Pt3Ag5 (R-3m)

The starting structure is a calculated one from the Alexandria database (agm003264473).

Our DFT code relaxed the cell in r2SCAN, with our DFT code's soft PAW datasets, plane waves to 500 eV, Gaussian smearing of 0.1 eV. A copy was also relaxed with PBEsol (our DFT code).

Computing times, on virtual CPUs of a shared AMD EPYC server
Method | k-points | One run
r2SCAN (our DFT code) | 8×8×8 | 71 s on 1 CPU
PBEsol (our DFT code) | 8×8×8 | 42 s on 1 CPU
LAK (VASP) | 8×8×8 | not given
OFR2 (VASP) | 8×8×8 | not given
HSE06 (our DFT code) | 7×7×7 | 55 s on 8 CPUs
HISS (our DFT code) | 7×7×7 | 46 s on 8 CPUs
One run is the wall time to compute the 8-atom cell from scratch, at fixed geometry with those k-points, plus any analysis of its bands, orbitals and charges, which differs between methods.

The resistivity is only the part that phonons cause in a perfect, ordered crystal, by the Boltzmann equation with harmonic phonons and no thermal expansion. In tests, half of 74 compounds measured 1.1 to 2 times r2SCAN's value, or 1.2 to 2.1 times PBEsol's, in part from their defects. A quarter measured more, carbides often several times as much, and a few about a third less than was computed. Spin-orbit coupling is left out, and can matter with Pt: in tests with Ta, W, Re, Ir and Pt, leaving it out put the resistivity 4 to 36% low. The mean over directions is the inverse of the mean conductivity, and is near a polycrystal's value.

The crystal is trigonal (R-3m). Its primitive cell in JSON:
{"lattice_angstrom": [[2.8221, 1.6293, 4.7241], [-2.8221, 1.6293, 4.7241], [0.0, -3.2587, 4.7241]], "species": ["Ag", "Ag", "Ag", "Ag", "Ag", "Pt", "Pt", "Pt"], "fractional": [[0.0, 0.0, 0.0], [0.5, 0.5, 0.5], [0.5, 0.5, 0.0], [0.0, 0.5, 0.5], [0.5, 0.0, 0.5], [0.0, 0.0, 0.5], [0.5, 0.0, 0.0], [0.0, 0.5, 0.0]]}

Method | Formation energy (eV/atom) | Volume per atom (Å³) | Resistivity from phonons at 300 K (mean over directions), in μΩ cm | Bulk modulus (GPa)
r2SCAN | −0.047 | 16.29 | 5.48 | n/a
PBEsol | −0.015 | 15.84 | 5.29 | 176

It has no band gap in r2SCAN. It has none in HSE06 or HISS either. LAK in the program VASP disagrees on the volume per atom, giving 17.71 Å³.

At 0 K, r2SCAN finds no imaginary vibration in a supercell of 64 atoms.